Relaxed structures: CdZnO2

One point defect at a time was put into CdZnO2: O vacancy (next to 4 Cd and 2 Zn); Cd vacancy; Zn-on-Cd antisite. The perfect cell has 32 atoms. Its lattice was held, and the atoms relaxed.

CdZnO2 (P4/mmm), relaxed in PBEsol (GPAW):
{"group": "P4/mmm", "cell": {"a": 3.193, "c": 4.502}, "sites": [["Cd", "1d", 0.5, 0.5, 0.5], ["O", "1b", 0, 0, 0.5], ["O", "1c", 0.5, 0.5, 0], ["Zn", "1a", 0, 0, 0]]}

A neutral O vacancy (next to 4 Cd and 2 Zn) in CdZnO2 (P4/mmm), 32-atom cell, relaxed in PBEsol (GPAW):
{"group": "I4/mmm", "cell": {"a": 9.031, "c": 9.004}, "sites": [["Cd", "8i", 0, 0.2334, 0], ["Cd", "8j", 0, 0.2546, 0.5], ["O", "2b", 0, 0, 0.5], ["O", "4c", 0, 0.5, 0], ["O", "8h", 0.2497, 0.2497, 0], ["O", "16n", 0, 0.2489, 0.249], ["Zn", "4d", 0, 0.5, 0.25], ["Zn", "4e", 0, 0, 0.2651], ["Zn", "8f", 0.25, 0.25, 0.25]]}

A neutral Cd vacancy in CdZnO2 (P4/mmm), 32-atom cell, relaxed in PBEsol (GPAW):
{"group": "I4/mmm", "cell": {"a": 9.031, "c": 9.004}, "sites": [["Cd", "2a", 0, 0, 0], ["Cd", "4c", 0, 0.5, 0], ["Cd", "8h", 0.2476, 0.2476, 0.5], ["O", "4d", 0, 0.5, 0.25], ["O", "4e", 0, 0, 0.2467], ["O", "8f", 0.25, 0.25, 0.25], ["O", "8i", 0, 0.249, 0], ["O", "8j", 0, 0.2568, 0.5], ["Zn", "16n", 0, 0.2403, 0.2613]]}

A neutral Zn-on-Cd antisite in CdZnO2 (P4/mmm), 32-atom cell, relaxed in PBEsol (GPAW):
{"group": "I4/mmm", "cell": {"a": 9.031, "c": 9.004}, "sites": [["Cd", "2a", 0, 0, 0], ["Cd", "4c", 0, 0.5, 0], ["Cd", "8h", 0.2495, 0.2495, 0.5], ["O", "4d", 0, 0.5, 0.25], ["O", "4e", 0, 0, 0.2608], ["O", "8f", 0.25, 0.25, 0.25], ["O", "8i", 0, 0.2499, 0], ["O", "8j", 0, 0.2371, 0.5], ["Zn", "2b", 0, 0, 0.5], ["Zn", "16n", 0, 0.2467, 0.2544]]}
